Relaxed structures: In4NAs2Sb

One point defect at a time was put into In4NAs2Sb: N-on-As antisite (site 1 of 2); In vacancy (next to 3 As and 1 Sb); Sb-on-In antisite (next to 1 As and 3 N). The perfect cell has 32 atoms. Its lattice was held, and the atoms relaxed.

A neutral N-on-As antisite (site 1 of 2) in In4NAs2Sb (R3m), 32-atom cell, relaxed in r2SCAN:
{"group": "R3m", "cell": {"a": 8.39, "c": 41.838}, "sites": [["As", "3a", 0, 0, 0.5069], ["As", "9b", 0.0003, 0.5002, 0.5084], ["As", "9b", 0.0038, 0.5019, 0.9922], ["In", "3a", 0, 0, 0.1989], ["In", "3a", 0, 0, 0.4429], ["In", "3a", 0, 0, 0.6798], ["In", "3a", 0, 0, 0.9346], ["In", "9b", 0.0432, 0.5216, 0.6765], ["In", "9b", 0.1668, 0.3336, 0.5328], ["In", "9b", 0.1676, 0.3352, 0.7795], ["In", "9b", 0.1682, 0.3365, 0.2623], ["N", "3a", 0, 0, 0.2504], ["N", "3a", 0, 0, 0.9906], ["N", "9b", 0.0014, 0.5007, 0.2514], ["Sb", "3a", 0, 0, 0.7484], ["Sb", "9b", 0.0077, 0.5039, 0.7461]]}

A neutral N-on-As antisite (site 1 of 2) in In4NAs2Sb (R3m), 32-atom cell, relaxed in PBEsol:
{"group": "R3m", "cell": {"a": 8.332, "c": 41.823}, "sites": [["As", "3a", 0, 0, 0.5069], ["As", "9b", 0.0005, 0.5002, 0.5085], ["As", "9b", 0.0048, 0.5024, 0.9922], ["In", "3a", 0, 0, 0.1993], ["In", "3a", 0, 0, 0.4432], ["In", "3a", 0, 0, 0.6795], ["In", "3a", 0, 0, 0.9343], ["In", "9b", 0, 0.5, 0.1998], ["In", "9b", 0.0443, 0.5222, 0.6763], ["In", "9b", 0.1676, 0.3352, 0.7798], ["In", "9b", 0.1681, 0.3362, 0.2622], ["N", "3a", 0, 0, 0.2506], ["N", "3a", 0, 0, 0.9903], ["N", "9b", 0.0007, 0.5004, 0.2516], ["Sb", "3a", 0, 0, 0.748], ["Sb", "9b", 0.0084, 0.5042, 0.7457]]}

A neutral In vacancy (next to 3 As and 1 Sb) in In4NAs2Sb (R3m), 32-atom cell, relaxed in r2SCAN:
{"group": "R3m", "cell": {"a": 8.39, "c": 41.838}, "sites": [["As", "3a", 0, 0, 0.5083], ["As", "3a", 0, 0, 0.9928], ["As", "9b", 0.0008, 0.5004, 0.5076], ["As", "9b", 0.1891, 0.3783, 0.3276], ["In", "3a", 0, 0, 0.1988], ["In", "3a", 0, 0, 0.4461], ["In", "3a", 0, 0, 0.9295], ["In", "9b", 0.0016, 0.5008, 0.9313], ["In", "9b", 0.022, 0.511, 0.4455], ["In", "9b", 0.1672, 0.3345, 0.5326], ["In", "9b", 0.1747, 0.3493, 0.0099], ["N", "3a", 0, 0, 0.2504], ["N", "9b", 0.1688, 0.3377, 0.5838], ["Sb", "3a", 0, 0, 0.7382], ["Sb", "9b", 0.0043, 0.5021, 0.7468]]}

A neutral In vacancy (next to 3 As and 1 Sb) in In4NAs2Sb (R3m), 32-atom cell, relaxed in PBEsol:
{"group": "R3m", "cell": {"a": 8.332, "c": 41.823}, "sites": [["As", "3a", 0, 0, 0.5082], ["As", "3a", 0, 0, 0.9932], ["As", "9b", 0.0015, 0.5008, 0.5072], ["As", "9b", 0.1938, 0.3875, 0.3285], ["In", "3a", 0, 0, 0.1992], ["In", "3a", 0, 0, 0.446], ["In", "3a", 0, 0, 0.9299], ["In", "9b", 0.028, 0.514, 0.445], ["In", "9b", 0.1667, 0.3335, 0.265], ["In", "9b", 0.1673, 0.3346, 0.533], ["In", "9b", 0.1763, 0.3525, 0.0098], ["N", "3a", 0, 0, 0.2508], ["N", "9b", 0.1685, 0.3371, 0.5841], ["Sb", "3a", 0, 0, 0.7351], ["Sb", "9b", 0.0059, 0.503, 0.7464]]}

A neutral Sb-on-In antisite (next to 1 As and 3 N) in In4NAs2Sb (R3m), 32-atom cell, relaxed in r2SCAN:
{"group": "R3m", "cell": {"a": 8.39, "c": 41.838}, "sites": [["As", "3a", 0, 0, 0.5053], ["As", "3a", 0, 0, 0.9882], ["As", "9b", 0.1674, 0.3348, 0.8423], ["As", "9b", 0.1688, 0.3377, 0.3253], ["In", "3a", 0, 0, 0.2003], ["In", "3a", 0, 0, 0.4429], ["In", "3a", 0, 0, 0.6831], ["In", "9b", 0.0057, 0.5028, 0.198], ["In", "9b", 0.1672, 0.3344, 0.0132], ["In", "9b", 0.1673, 0.3347, 0.7801], ["In", "9b", 0.1722, 0.3445, 0.2618], ["N", "3a", 0, 0, 0.2514], ["N", "9b", 0.024, 0.512, 0.2498], ["Sb", "3a", 0, 0, 0.7503], ["Sb", "3a", 0, 0, 0.9243], ["Sb", "9b", 0.0061, 0.5031, 0.7477]]}

A neutral Sb-on-In antisite (next to 1 As and 3 N) in In4NAs2Sb (R3m), 32-atom cell, relaxed in PBEsol:
{"group": "R3m", "cell": {"a": 8.332, "c": 41.823}, "sites": [["As", "3a", 0, 0, 0.5053], ["As", "3a", 0, 0, 0.9878], ["As", "9b", 0.1674, 0.3348, 0.8424], ["As", "9b", 0.1689, 0.3379, 0.3251], ["In", "3a", 0, 0, 0.2005], ["In", "3a", 0, 0, 0.4429], ["In", "3a", 0, 0, 0.683], ["In", "9b", 0.0058, 0.5029, 0.1983], ["In", "9b", 0.1667, 0.3334, 0.013], ["In", "9b", 0.1675, 0.3349, 0.7805], ["In", "9b", 0.1713, 0.3425, 0.2616], ["N", "3a", 0, 0, 0.2516], ["N", "9b", 0.0209, 0.5104, 0.2501], ["Sb", "3a", 0, 0, 0.7501], ["Sb", "3a", 0, 0, 0.9235], ["Sb", "9b", 0.0078, 0.5039, 0.7474]]}
